Crystal record: CoPSe3 (R-3)

This crystal was modelled from FePSe3 (R-3) by replacing Fe by Co.

Method
Structure relaxed by r2SCAN+rVV10 in the program VASP. Relaxed separately: rev-vdW-DF2 (VASP).

Computing times, on virtual CPUs of a shared Intel Xeon server
Method | k-points | One run
r2SCAN+rVV10 (VASP) | 6×6×6 | not given
rev-vdW-DF2 (VASP) | 6×6×6 | not given
r2SCAN (GPAW) | 6×6×6 | 5.7 min on 4 CPUs
One run is the wall time to compute the 10-atom cell from scratch, at fixed geometry with those k-points, plus any analysis of its bands, orbitals and charges, which differs between methods.

A machine-learned potential finds that this structure, once disturbed, distorts and gains at least 23 meV per atom. The properties listed below are for a state with no moment on Co. The formation energy's elemental references include orthorhombic P. The density of states is a broadened average over interpolated bands, and can be 20% or more from the value at the Fermi level itself.

Properties
Property | r2SCAN+rVV10 | rev-vdW-DF2
Formation energy (eV/atom) | −0.187 | −0.189
Volume per atom (Å³) | 20.09 | 19.82
Density of states at E_F (states/eV per atom) | 0.36 | 0.25

It has no band gap in r2SCAN+rVV10, and the states at the Fermi level are mainly Co d and Se p.

Structure
The crystal is trigonal (R-3). Its primitive cell in JSON:
{"lattice_angstrom": [[3.0819, 1.7793, 6.1057], [-3.0819, 1.7793, 6.1057], [0.0, -3.5586, 6.1057]], "species": ["P", "P", "Co", "Co", "Se", "Se", "Se", "Se", "Se", "Se"], "fractional": [[0.4388, 0.4388, 0.4388], [0.5612, 0.5612, 0.5612], [0.1658, 0.1658, 0.1658], [0.8342, 0.8342, 0.8342], [0.7971, 0.0462, 0.4259], [0.0462, 0.4259, 0.7971], [0.4259, 0.7971, 0.0462], [0.2029, 0.9538, 0.5741], [0.9538, 0.5741, 0.2029], [0.5741, 0.2029, 0.9538]]}